Relaxed structures: NaCrSe2

Films of NaCrSe2 with (11-20) faces were cut to different thicknesses. Each has the bulk's composition, and bare surfaces. The in-plane lattice was held at the bulk's, and all atoms relaxed.

NaCrSe2 (R-3m), spin-polarized, relaxed in LDA (VASP):
{"group": "R-3m", "cell": {"a": 3.671, "c": 19.903}, "sites": [["Cr", "3a", 0, 0, 0], ["Na", "3b", 0, 0, 0.5], ["Se", "6c", 0, 0, 0.2666]]}

The (11-20) surface of NaCrSe2 (R-3m), 3.7 Å film, spin-polarized, relaxed in r2SCAN (VASP):
8
Lattice="7.0917 -0.0117 0 -1.981 6.2 0 0 0 14.8357" pbc="T T F"
Se 0.879 1.907 6.318
Se 4.232 4.281 6.318
Na 3.546 -0.006 6.45
Cr -0.991 3.1 7.329
Cr 0 0 7.507
Na 2.555 3.094 8.386
Se 5.223 1.181 8.518
Se -0.112 5.007 8.518

The (11-20) surface of NaCrSe2 (R-3m), 3.7 Å film, spin-polarized, relaxed in LDA (VASP):
8
Lattice="6.9649 0.0003 0 -1.9354 6.0571 0 0 0 14.8357" pbc="T T F"
Se 0.849 1.867 6.319
Se 4.181 4.19 6.319
Na 3.482 0 6.481
Cr -0.968 3.029 7.342
Cr 0 0 7.494
Na 2.515 3.029 8.355
Se 5.148 1.162 8.517
Se -0.119 4.896 8.517

The (11-20) surface of NaCrSe2 (R-3m), 5.5 Å film, spin-polarized, relaxed in r2SCAN (VASP):
12
Lattice="7.0917 -0.0117 0 -1.981 6.2 0 0 0 16.6715" pbc="T T F"
Na 3.546 -0.006 6.209
Se 0.836 1.535 6.413
Se 4.275 4.653 6.413
Cr -0.991 3.1 6.82
Cr 0 0 8.336
Se 5.01 1.438 8.336
Na 2.555 3.094 8.336
Se 0.1 4.751 8.336
Cr -0.991 3.1 9.851
Se 0.836 1.535 10.259
Se 4.275 4.653 10.259
Na 3.546 -0.006 10.462

The (11-20) surface of NaCrSe2 (R-3m), 5.5 Å film, spin-polarized, relaxed in LDA (VASP):
12
Lattice="6.9649 0.0003 0 -1.9354 6.0571 0 0 0 16.6715" pbc="T T F"
Na 3.482 0 6.224
Se 0.8 1.504 6.46
Se 4.23 4.553 6.46
Cr -0.968 3.029 6.881
Cr 0 0 8.336
Se 4.932 1.403 8.336
Na 2.515 3.029 8.336
Se 0.097 4.654 8.336
Cr -0.968 3.029 9.79
Se 0.8 1.504 10.211
Se 4.23 4.553 10.211
Na 3.482 0 10.448

The (11-20) surface of NaCrSe2 (R-3m), 7.3 Å film, spin-polarized, relaxed in r2SCAN (VASP):
16
Lattice="7.0917 -0.0117 0 -1.981 6.2 0 0 0 18.5072" pbc="T T F"
Na 3.546 -0.006 6.346
Se 0.831 1.548 6.349
Se 4.28 4.64 6.349
Cr -0.991 3.1 6.81
Na 2.555 3.094 8.064
Cr 0 0 8.197
Se 5.086 1.55 8.374
Se 0.025 4.638 8.374
Se 1.015 1.538 10.133
Se 4.095 4.65 10.133
Cr -0.991 3.1 10.31
Na 3.546 -0.006 10.443
Cr 0 0 11.698
Se 5.27 1.54 12.159
Na 2.555 3.094 12.162
Se -0.16 4.648 12.159

The (11-20) surface of NaCrSe2 (R-3m), 7.3 Å film, spin-polarized, relaxed in LDA (VASP):
16
Lattice="6.9649 0.0003 0 -1.9354 6.0571 0 0 0 18.5072" pbc="T T F"
Na 3.482 0 6.394
Se 0.783 1.503 6.418
Se 4.246 4.554 6.418
Cr -0.968 3.029 6.913
Na 2.515 3.029 8.067
Cr 0 0 8.239
Se 4.995 1.511 8.422
Se 0.035 4.547 8.422
Se 1.003 1.518 10.086
Se 4.027 4.539 10.086
Cr -0.968 3.029 10.268
Na 3.482 0 10.44
Cr 0 0 11.594
Se 5.214 1.526 12.089
Na 2.515 3.029 12.113
Se -0.184 4.531 12.089
